Relaxed structures: Pb4S2SeTe

Biaxial strain was applied to Pb4S2SeTe in the (0001) plane. Positive strain is tensile. The atoms and the rest of the lattice relaxed, so that the only stress is the imposed one.

Pb4S2SeTe (R3m), -1% biaxial strain in the (0001) plane, relaxed in PBE (VASP):
{"group": "R3m", "cell": {"a": 4.337, "c": 43.403}, "sites": [["Pb", "3a", 0, 0, 0.1318], ["Pb", "3a", 0, 0, 0.3709], ["Pb", "3a", 0, 0, 0.6205], ["Pb", "3a", 0, 0, 0.876], ["S", "3a", 0, 0, 0.2488], ["S", "3a", 0, 0, 0.5041], ["Se", "3a", 0, 0, 0.9963], ["Te", "3a", 0, 0, 0.7516]]}

Pb4S2SeTe (R3m), -2% biaxial strain in the (0001) plane, relaxed in PBE (VASP):
{"group": "R3m", "cell": {"a": 4.293, "c": 43.839}, "sites": [["Pb", "3a", 0, 0, 0.1316], ["Pb", "3a", 0, 0, 0.3709], ["Pb", "3a", 0, 0, 0.6205], ["Pb", "3a", 0, 0, 0.876], ["S", "3a", 0, 0, 0.2488], ["S", "3a", 0, 0, 0.5041], ["Se", "3a", 0, 0, 0.9964], ["Te", "3a", 0, 0, 0.7517]]}

Pb4S2SeTe (R3m), -3% biaxial strain in the (0001) plane, relaxed in PBE (VASP):
{"group": "R3m", "cell": {"a": 4.249, "c": 44.276}, "sites": [["Pb", "3a", 0, 0, 0.124], ["Pb", "3a", 0, 0, 0.3794], ["Pb", "3a", 0, 0, 0.629], ["Pb", "3a", 0, 0, 0.8684], ["S", "3a", 0, 0, 0.4959], ["S", "3a", 0, 0, 0.7512], ["Se", "3a", 0, 0, 0.0036], ["Te", "3a", 0, 0, 0.2484]]}

Pb4S2SeTe (R3m), -3% biaxial strain in the (0001) plane, other dimensions held, relaxed in PBE (VASP):
{"group": "R3m", "cell": {"a": 4.249, "c": 42.966}, "sites": [["Pb", "3a", 0, 0, 0.1238], ["Pb", "3a", 0, 0, 0.3794], ["Pb", "3a", 0, 0, 0.629], ["Pb", "3a", 0, 0, 0.868], ["S", "3a", 0, 0, 0.496], ["S", "3a", 0, 0, 0.7514], ["Se", "3a", 0, 0, 0.0039], ["Te", "3a", 0, 0, 0.2484]]}
